Relaxed structures: W2S3Te

Sheets with different numbers of (001) layers were taken from layered W2S3Te, stacked as in the bulk. Indices refer to the conventional cell of the ordered crystal (P2/m). Each sheet stands free in vacuum, and its atoms and in-plane lattice relaxed.

W2S3Te (P2/m), relaxed in HSE06+D3 (VASP):
{"group": "P2/m", "cell": {"a": 5.553, "b": 3.229, "c": 13.166, "beta": 92.23}, "sites": [["S", "2m", 0.3213, 0, 0.8769], ["S", "2n", 0.1807, 0.5, 0.1186], ["S", "2n", 0.2003, 0.5, 0.3522], ["Te", "2m", 0.2963, 0, 0.6165], ["W", "2m", 0.3515, 0, 0.2366], ["W", "2n", 0.1385, 0.5, 0.7637]]}

W2S3Te (P2/m), relaxed in r2SCAN+D3(BJ)-ATM+SOC (our DFT code):
{"group": "P2/m", "cell": {"a": 5.607, "b": 3.26, "c": 13.16, "beta": 92.42}, "sites": [["S", "2m", 0.3226, 0, 0.8786], ["S", "2n", 0.1794, 0.5, 0.1164], ["S", "2n", 0.2007, 0.5, 0.3506], ["Te", "2m", 0.2957, 0, 0.6175], ["W", "2m", 0.3507, 0, 0.2349], ["W", "2n", 0.1386, 0.5, 0.7654]]}

W2S3Te (P2/m), relaxed in rev-vdW-DF2 (CP2K):
{"group": "P2/m", "cell": {"a": 5.615, "b": 3.272, "c": 13.063, "beta": 92.81}, "sites": [["S", "2m", 0.3196, 0, 0.8817], ["S", "2n", 0.1817, 0.5, 0.113], ["S", "2n", 0.2071, 0.5, 0.3504], ["Te", "2m", 0.2883, 0, 0.6144], ["W", "2m", 0.3551, 0, 0.2333], ["W", "2n", 0.1342, 0.5, 0.767]]}

A sheet of W2S3Te (P2/m), 1 layer, relaxed in HSE06+D3 (VASP):
6
Lattice="3.2326 0 0 0 5.559 0 0 0 16.5609" pbc="T T F"
S 1.616 4.619 6.53
S 0 1.852 6.592
W 1.616 0.893 8.082
W 0 3.732 8.084
S 1.616 4.628 9.608
Te 0 1.851 10.015

A sheet of W2S3Te (P2/m), 1 layer, relaxed in rVV10 (our DFT code):
6
Lattice="3.3052 0 0 0 5.6805 0 0 0 16.5609" pbc="T T F"
S 1.653 4.719 6.499
S 0 1.893 6.568
W 1.653 0.91 8.078
W 0 3.815 8.082
S 1.653 4.73 9.629
Te 0 1.891 10.055

A sheet of W2S3Te (P2/m), 1 layer, relaxed in r2SCAN+D3(BJ) (our DFT code):
6
Lattice="3.2598 0 0 0 5.6079 0 0 0 16.5609" pbc="T T F"
S 1.63 4.66 6.525
S 0 1.868 6.593
W 1.63 0.898 8.081
W 0 3.766 8.084
S 1.63 4.669 9.608
Te 0 1.867 10.021

A sheet of W2S3Te (P2/m), 1 layer, relaxed in r2SCAN+D3(BJ)-ATM+SOC (our DFT code):
6
Lattice="3.2599 0 0 0 5.6082 0 0 0 16.5609" pbc="T T F"
S 1.63 4.66 6.525
S 0 1.868 6.593
W 1.63 0.898 8.081
W 0 3.767 8.083
S 1.63 4.669 9.608
Te 0 1.867 10.021

A sheet of W2S3Te (P2/m), 1 layer, relaxed in rev-vdW-DF2 (CP2K):
6
Lattice="3.2706 0 0 0 5.6127 0 0 0 16.5609" pbc="T T F"
S 1.635 4.665 6.507
S 0 1.868 6.579
W 1.635 0.899 8.076
W 0 3.771 8.079
S 1.635 4.674 9.611
Te 0 1.868 10.059

A sheet of W2S3Te (P2/m), 2 layers, relaxed in HSE06+D3 (VASP):
12
Lattice="3.2304 0 0 0 5.5551 0 0 0 23.1161" pbc="T T F"
S 1.615 4.629 6.522
S 0 1.864 6.582
W 1.615 0.907 8.073
W 0 3.741 8.076
S 1.615 4.639 9.597
Te 0 1.86 10.01
Te 0 4.267 13.106
S 1.615 1.488 13.519
W 0 2.387 15.04
W 1.615 5.22 15.043
S 0 4.263 16.534
S 1.615 1.498 16.594

A sheet of W2S3Te (P2/m), 2 layers, relaxed in rVV10 (our DFT code):
12
Lattice="3.3061 0 0 0 5.6801 0 0 0 23.1161" pbc="T T F"
S 1.653 4.703 6.492
S 0 1.877 6.559
W 1.653 0.897 8.07
W 0 3.797 8.073
S 1.653 4.714 9.617
Te 0 1.872 10.055
Te 0 4.393 13.061
S 1.653 1.551 13.499
W 0 2.469 15.043
W 1.653 5.368 15.046
S 1.653 1.562 16.625
S 0 4.388 16.557

A sheet of W2S3Te (P2/m), 2 layers, relaxed in r2SCAN+D3(BJ) (our DFT code):
12
Lattice="3.2575 0 0 0 5.6026 0 0 0 23.1161" pbc="T T F"
S 1.629 4.647 6.537
S 0 1.858 6.603
W 1.629 0.891 8.093
W 0 3.752 8.096
S 1.629 4.656 9.617
Te 0 1.854 10.039
Te 0 4.325 13.078
S 1.629 1.523 13.499
W 0 2.428 15.02
W 1.629 5.288 15.023
S 0 4.322 16.513
S 1.629 1.533 16.579

A sheet of W2S3Te (P2/m), 2 layers, relaxed in r2SCAN+D3(BJ)-ATM+SOC (our DFT code):
12
Lattice="3.2593 0 0 0 5.6065 0 0 0 23.1161" pbc="T T F"
S 1.63 4.66 6.512
S 0 1.87 6.579
W 1.63 0.902 8.068
W 0 3.765 8.07
S 1.63 4.67 9.592
Te 0 1.865 10.013
Te 0 4.319 13.103
S 1.63 1.514 13.524
W 0 2.419 15.046
W 1.63 5.283 15.048
S 0 4.315 16.537
S 1.63 1.524 16.604

A sheet of W2S3Te (P2/m), 2 layers, relaxed in rev-vdW-DF2 (CP2K):
12
Lattice="3.2711 0 0 0 5.6145 0 0 0 23.1161" pbc="T T F"
S 1.636 4.647 6.507
S 0 1.849 6.577
W 1.636 0.881 8.075
W 0 3.749 8.078
S 1.636 4.655 9.606
Te 0 1.845 10.065
Te 0 4.348 13.051
S 1.636 1.538 13.51
W 0 2.444 15.038
W 1.636 5.312 15.041
S 0 4.344 16.539
S 1.636 1.546 16.609

A sheet of W2S3Te (P2/m), 3 layers, relaxed in HSE06+D3 (VASP):
18
Lattice="3.2304 0 0 0 5.555 0 0 0 29.6581" pbc="T T F"
S 1.615 4.638 6.497
S 0 1.873 6.557
W 1.615 0.916 8.048
W 0 3.749 8.051
S 1.615 4.648 9.573
Te 0 1.869 9.985
Te 0 4.259 13.071
S 1.615 1.479 13.482
W 0 2.377 15.003
W 1.615 5.211 15.007
S 0 4.253 16.496
S 1.615 1.49 16.555
S 1.615 5.188 19.69
S 0 2.424 19.751
W 1.615 1.465 21.24
W 0 4.302 21.243
S 1.615 5.198 22.768
Te 0 2.422 23.174

A sheet of W2S3Te (P2/m), 3 layers, relaxed in rVV10 (our DFT code):
18
Lattice="3.3066 0 0 0 5.6817 0 0 0 29.6581" pbc="T T F"
S 1.653 4.71 6.491
S 0 1.884 6.559
W 1.653 0.903 8.069
W 0 3.804 8.072
S 1.653 4.721 9.616
Te 0 1.878 10.053
Te 0 4.379 13.055
S 1.653 1.535 13.492
W 0 2.452 15.035
W 1.653 5.353 15.04
S 1.653 1.547 16.617
S 0 4.372 16.55
S 1.653 5.315 19.605
S 0 2.49 19.673
W 1.653 1.506 21.183
W 0 4.413 21.188
S 1.653 5.327 22.735
Te 0 2.487 23.16

A sheet of W2S3Te (P2/m), 3 layers, relaxed in r2SCAN+D3(BJ) (our DFT code):
18
Lattice="3.2572 0 0 0 5.6027 0 0 0 29.6581" pbc="T T F"
S 0 1.871 6.62
S 1.629 4.659 6.554
W 1.629 0.904 8.11
W 0 3.765 8.113
S 1.629 4.669 9.635
Te 0 1.866 10.055
Te 0 4.31 13.089
S 1.629 1.506 13.508
W 0 2.411 15.029
W 1.629 5.272 15.033
S 0 4.304 16.521
S 1.629 1.518 16.587
S 1.629 5.236 19.596
S 0 2.448 19.663
W 1.629 1.479 21.151
W 0 4.344 21.155
S 1.629 5.246 22.679
Te 0 2.446 23.091

A sheet of W2S3Te (P2/m), 3 layers, relaxed in r2SCAN+D3(BJ)-ATM+SOC (our DFT code):
18
Lattice="3.2598 0 0 0 5.6075 0 0 0 29.6581" pbc="T T F"
S 1.63 4.679 6.493
S 0 1.888 6.559
W 1.63 0.919 8.048
W 0 3.783 8.051
S 1.63 4.688 9.573
Te 0 1.883 9.993
Te 0 4.311 13.091
S 1.63 1.504 13.511
W 0 2.41 15.032
W 1.63 5.274 15.036
S 0 4.305 16.524
S 1.63 1.515 16.59
S 0 2.439 19.723
S 1.63 5.229 19.656
W 1.63 1.468 21.211
W 0 4.336 21.214
S 1.63 5.239 22.738
Te 0 2.437 23.151

A sheet of W2S3Te (P2/m), 3 layers, relaxed in rev-vdW-DF2 (CP2K):
18
Lattice="3.271 0 0 0 5.6141 0 0 0 29.6581" pbc="T T F"
S 1.636 4.64 6.521
S 0 1.842 6.592
W 1.636 0.875 8.09
W 0 3.743 8.093
S 1.636 4.649 9.621
Te 0 1.839 10.081
Te 0 4.347 13.067
S 1.636 1.537 13.525
W 0 2.442 15.054
W 1.636 5.31 15.057
S 1.636 1.546 16.624
S 0 4.342 16.554
S 0 2.455 19.646
S 1.636 5.251 19.575
W 1.636 1.485 21.142
W 0 4.357 21.146
S 1.636 5.261 22.678
Te 0 2.453 23.125
